Relaxed structures: Sn2Ge13Si

One point defect at a time was put into Sn2Ge13Si: Ge vacancy (site 11 of 13); Ge interstitial; Sn interstitial. The perfect cell has 32 atoms. Its lattice was held, and the atoms relaxed.

Sn2Ge13Si (Cm), relaxed in r2SCAN:
{"group": "Cm", "cell": {"a": 26.776, "b": 4.087, "c": 7.08, "beta": 95.05}, "sites": [["Ge", "2a", 0.0035, 0, 0.9976], ["Ge", "2a", 0.0919, 0.5, 0.5342], ["Ge", "2a", 0.0959, 0, 0.0287], ["Ge", "2a", 0.1214, 0, 0.3765], ["Ge", "2a", 0.126, 0.5, 0.8723], ["Ge", "2a", 0.213, 0, 0.4169], ["Ge", "2a", 0.2184, 0.5, 0.8933], ["Ge", "2a", 0.2487, 0, 0.7446], ["Ge", "2a", 0.3417, 0, 0.767], ["Ge", "2a", 0.3753, 0.5, 0.6255], ["Ge", "2a", 0.4687, 0.5, 0.6581], ["Ge", "2a", 0.475, 0, 0.1563], ["Ge", "2a", 0.4997, 0, 0.5029], ["Si", "2a", 0.3458, 0.5, 0.2976], ["Sn", "2a", 0.2494, 0.5, 0.2533], ["Sn", "2a", 0.3766, 0, 0.1255]]}

Sn2Ge13Si (started in Cm), relaxed in PBEsol (doubtful: it relaxed to a cell whose proportions differ from the given one's by over 8%):
32
Lattice="0 8.1739 0 0.6228 -4.0869 -7.053 -13.3588 -2.0435 0.0027" pbc="T T T"
Ge -10.189 -2.044 -6.85
Ge -10.189 2.043 -6.85
Sn -2.752 -2.043 -6.169
Sn -2.752 2.044 -6.169
Ge -0.138 -2.044 -5.95
Ge -0.138 2.043 -5.95
Sn -6.23 0.001 -5.266
Sn -6.23 4.087 -5.266
Si -3.679 0 -4.952
Si -3.679 4.087 -4.952
Ge -9.742 -2.043 -4.398
Ge -9.742 2.044 -4.398
Ge -7.311 -2.043 -4.112
Ge -7.311 2.044 -4.112
Ge 0.293 2.043 -3.505
Ge 0.293 6.13 -3.505
Ge -10.615 0 -3.282
Ge -10.615 4.087 -3.282
Ge -3.097 0 -2.638
Ge -3.097 4.087 -2.638
Ge -0.621 0 -2.411
Ge -0.621 4.087 -2.411
Ge -6.557 -2.044 -1.8
Ge -6.557 2.043 -1.8
Ge -4.085 2.043 -1.643
Ge -4.085 6.13 -1.643
Ge -9.918 0 -0.898
Ge -9.918 4.087 -0.898
Ge -7.457 0 -0.751
Ge -7.457 4.087 -0.751
Ge -13.267 2.043 -0.016
Ge -13.267 6.13 -0.016

A neutral Ge vacancy (site 11 of 13) in Sn2Ge13Si (Cm), 32-atom cell, relaxed in r2SCAN:
31
Lattice="0 8.1732 0 0.6229 -4.0866 -7.0521 -13.3881 -2.0433 0.0003" pbc="T T T"
Ge -10.202 -2.059 -6.864
Ge -10.192 2.032 -6.857
Sn -2.884 -2.012 -6.097
Sn -2.767 2.05 -6.147
Ge -0.138 2.037 -5.958
Ge -0.208 -2.037 -5.942
Sn -6.366 3.839 -5.184
Sn -6.454 0.364 -5.129
Si -3.821 0.073 -4.906
Si -3.77 4.058 -4.922
Ge -9.48 1.99 -4.457
Ge -9.731 -2.067 -4.405
Ge -7.289 -2.024 -4.164
Ge -13.046 0.011 -3.526
Ge -13.034 4.056 -3.531
Ge -10.562 0.014 -3.334
Ge -10.533 4.004 -3.349
Ge -3.092 0.013 -2.626
Ge -3.106 4.083 -2.625
Ge -0.566 -0.009 -2.428
Ge -0.607 4.081 -2.423
Ge -6.574 2.047 -1.867
Ge -6.587 -2.047 -1.825
Ge -4.095 2.045 -1.606
Ge -4.093 6.137 -1.632
Ge -9.935 -0.018 -0.935
Ge -9.94 4.078 -0.94
Ge -7.468 -0.007 -0.759
Ge -7.47 4.094 -0.73
Ge -13.308 -2.03 -0.002
Ge -13.296 2.028 -0.021

A neutral Ge vacancy (site 11 of 13) in Sn2Ge13Si (Cm), 32-atom cell, relaxed in PBEsol (doubtful: it relaxed to a cell whose proportions differ from the given one's by over 8%):
31
Lattice="0 8.1739 0 0.6228 -4.0869 -7.053 -13.3588 -2.0435 0.0027" pbc="T T T"
Ge -12.642 -6.109 -7.043
Ge -10.174 -2.053 -6.861
Ge -10.143 2.048 -6.838
Sn -2.929 -2.035 -6.111
Sn -2.771 2.049 -6.149
Ge -0.139 2.043 -5.955
Ge -0.241 -2.037 -5.946
Sn -6.455 0.377 -5.107
Sn -6.437 3.728 -5.118
Si -3.821 0.065 -4.905
Si -3.821 4.037 -4.916
Ge -9.697 -2.05 -4.4
Ge -9.352 2.026 -4.441
Ge -7.25 -2.041 -4.172
Ge -12.99 0.027 -3.524
Ge -12.998 4.058 -3.534
Ge -10.499 0.046 -3.333
Ge -10.494 4.018 -3.344
Ge -3.071 0.013 -2.627
Ge -3.106 4.076 -2.631
Ge -0.542 -0.001 -2.425
Ge -0.609 4.086 -2.424
Ge -6.609 2.043 -2.002
Ge -6.592 -2.043 -1.813
Ge -4.124 2.04 -1.63
Ge -4.092 6.135 -1.637
Ge -9.888 -0.011 -0.929
Ge -9.905 4.092 -0.931
Ge -7.42 0.016 -0.729
Ge -7.427 4.07 -0.725
Ge -13.274 2.027 -0.017

A neutral Ge interstitial in Sn2Ge13Si (Cm), 32-atom cell, relaxed in r2SCAN:
33
Lattice="0 8.1732 0 0.6229 -4.0866 -7.0521 -13.3881 -2.0433 0.0003" pbc="T T T"
Ge -12.643 -2.056 -7.047
Ge -12.643 2.02 -7.033
Ge -10.222 -2.056 -6.84
Ge -10.199 2.021 -6.827
Sn -2.685 1.733 -6.237
Sn -2.724 -2.264 -6.111
Ge -0.117 -2.059 -5.939
Ge -0.111 2.013 -5.935
Sn -6.269 -0.009 -5.259
Sn -6.107 4.057 -5.224
Si -3.726 -0.232 -4.908
Si -3.517 3.768 -4.881
Ge -9.78 -2.075 -4.401
Ge -9.721 2.03 -4.382
Ge -7.359 -2.084 -4.16
Ge -7.295 2.056 -4.101
Ge -13.038 -0.009 -3.499
Ge -13.064 4.056 -3.497
Ge -10.603 -0.016 -3.277
Ge -10.628 4.062 -3.273
Ge -4.364 -2.104 -3.072
Ge -2.989 0.159 -2.642
Ge -3.001 4.089 -2.57
Ge -0.532 -0.012 -2.387
Ge -0.558 4.063 -2.381
Ge -6.713 -2.03 -1.803
Ge -6.567 2.027 -1.785
Ge -4.083 2.122 -1.568
Ge -9.973 -0.006 -0.875
Ge -9.937 4.069 -0.889
Ge -4.616 -0.772 -0.821
Ge -7.526 0.029 -0.683
Ge -7.479 4.059 -0.744

A neutral Ge interstitial in Sn2Ge13Si (Cm), 32-atom cell, relaxed in PBEsol (doubtful: it relaxed to a cell whose proportions differ from the given one's by over 8%):
33
Lattice="0 8.1739 0 0.6228 -4.0869 -7.053 -13.3588 -2.0435 0.0027" pbc="T T T"
Ge -12.614 -2.052 -7.043
Ge -12.618 2.026 -7.033
Ge -10.191 -2.061 -6.838
Ge -10.173 2.012 -6.825
Sn -2.674 1.714 -6.336
Sn -2.723 -2.294 -6.094
Ge -0.114 -2.053 -5.941
Ge -0.11 2.02 -5.937
Sn -6.251 -0.003 -5.243
Sn -6.056 4.067 -5.214
Si -3.702 -0.209 -4.938
Si -3.476 3.719 -4.852
Ge -9.77 -2.081 -4.4
Ge -9.704 2.03 -4.382
Ge -7.343 -2.085 -4.149
Ge -7.277 2.073 -4.097
Ge -13.022 -0.006 -3.498
Ge -13.041 4.056 -3.497
Ge -10.579 -0.016 -3.278
Ge -10.605 4.057 -3.267
Ge -4.396 -2.085 -3.121
Ge -2.977 0.153 -2.659
Ge -3.004 4.13 -2.514
Ge -0.523 -0.012 -2.389
Ge -0.555 4.067 -2.376
Ge -6.684 -2.054 -1.785
Ge -6.546 2.008 -1.778
Ge -4.066 2.119 -1.566
Ge -9.962 -0.017 -0.874
Ge -9.913 4.062 -0.885
Ge -4.646 -0.688 -0.817
Ge -7.513 0.016 -0.669
Ge -7.457 4.038 -0.729
